Relaxed structures: SnSi7

One point defect at a time was put into SnSi7: Si vacancy (site 5 of 14); Si vacancy (site 6 of 14). The perfect cell has 32 atoms. Its lattice was held, and the atoms relaxed.

SnSi7 (Pm), relaxed in PBE (VASP):
{"group": "Pm", "cell": {"a": 7.935, "b": 3.963, "c": 11.9, "beta": 109.4}, "sites": [["Si", "1a", 0.1056, 0, 0.2446], ["Si", "1a", 0.1865, 0, 0.8863], ["Si", "1a", 0.3815, 0, 0.773], ["Si", "1a", 0.6309, 0, 0.2317], ["Si", "1a", 0.6952, 0, 0.8747], ["Si", "1a", 0.8835, 0, 0.7517], ["Si", "1a", 0.9252, 0, 0.3679], ["Si", "1b", 0.0553, 0.5, 0.1253], ["Si", "1b", 0.2472, 0.5, 0.0062], ["Si", "1b", 0.523, 0.5, 0.5122], ["Si", "1b", 0.5634, 0.5, 0.1135], ["Si", "1b", 0.7534, 0.5, 0.994], ["Si", "1b", 0.8243, 0.5, 0.6299], ["Si", "1b", 0.9774, 0.5, 0.4886], ["Sn", "1a", 0.4414, 0, 0.3701], ["Sn", "1b", 0.3063, 0.5, 0.6302]]}

A neutral Si vacancy (site 5 of 14) in SnSi7 (Pm), 32-atom cell, relaxed in PBE (VASP):
31
Lattice="0 -7.9268 0 7.9346 0 0.0051 -3.96 -3.9634 11.2221" pbc="T T T"
Si 2.085 -1.982 0.027
Si 4.131 -5.945 1.297
Si 4.1 -1.982 1.335
Si 0.09 -5.945 1.366
Si 0.149 -1.982 1.413
Si 0.071 -7.914 2.744
Si 4.168 -7.903 2.66
Si 0.071 -3.976 2.744
Si 4.168 -3.987 2.66
Si 6.053 -7.999 4.069
Si 6.053 -3.891 4.069
Sn 2.161 -7.66 4.352
Sn 2.161 -4.23 4.352
Si 5.959 -1.982 5.475
Sn -1.839 -5.945 5.647
Si 2.241 -9.908 5.757
Sn 0.065 -9.908 7.094
Si 4.161 -9.908 7.08
Si 0.374 -5.945 7.101
Si 3.885 -5.945 7.06
Si 4.098 -7.902 8.439
Si 4.098 -3.988 8.439
Si 0.135 -7.784 8.565
Si 0.135 -4.107 8.565
Si -1.878 -7.894 9.869
Si 2.149 -7.925 9.852
Si -1.878 -3.996 9.869
Si 2.149 -3.965 9.852
Si -1.868 -9.908 11.218
Si 2.135 -9.908 11.177
Si 2.165 -5.945 11.224

A neutral Si vacancy (site 6 of 14) in SnSi7 (Pm), 32-atom cell, relaxed in PBE (VASP):
31
Lattice="0 -7.9268 0 7.9346 0 0.0051 -3.96 -3.9634 11.2221" pbc="T T T"
Si 3.942 -5.907 1.244
Si 3.944 -2.009 1.242
Si -0.137 -5.935 1.344
Si -0.134 -1.983 1.343
Si 4.019 -7.922 2.542
Si 3.986 -3.957 2.65
Si -0.203 -7.923 2.699
Si -0.225 -3.959 2.688
Sn 1.975 -7.923 4.118
Si 5.809 -7.923 4.097
Sn 1.873 -3.954 4.203
Si 5.844 -3.958 4.151
Si 5.805 -5.966 5.495
Si 5.802 -1.95 5.497
Si 1.967 -9.864 5.791
Si 1.979 -5.976 5.782
Si 3.965 -9.918 7.003
Si 3.971 -5.926 7.004
Sn -0.159 -9.589 7.283
Sn -0.145 -6.239 7.27
Si 3.966 -7.923 8.317
Si 3.956 -3.958 8.404
Si -0.109 -3.956 8.648
Si 2.042 -7.921 9.68
Si -2.174 -7.927 9.816
Si 1.97 -3.958 9.793
Si -2.102 -3.96 9.915
Si 1.953 -9.863 11.081
Si 1.955 -5.979 11.081
Si -2.091 -9.876 11.217
Si -2.089 -5.974 11.214
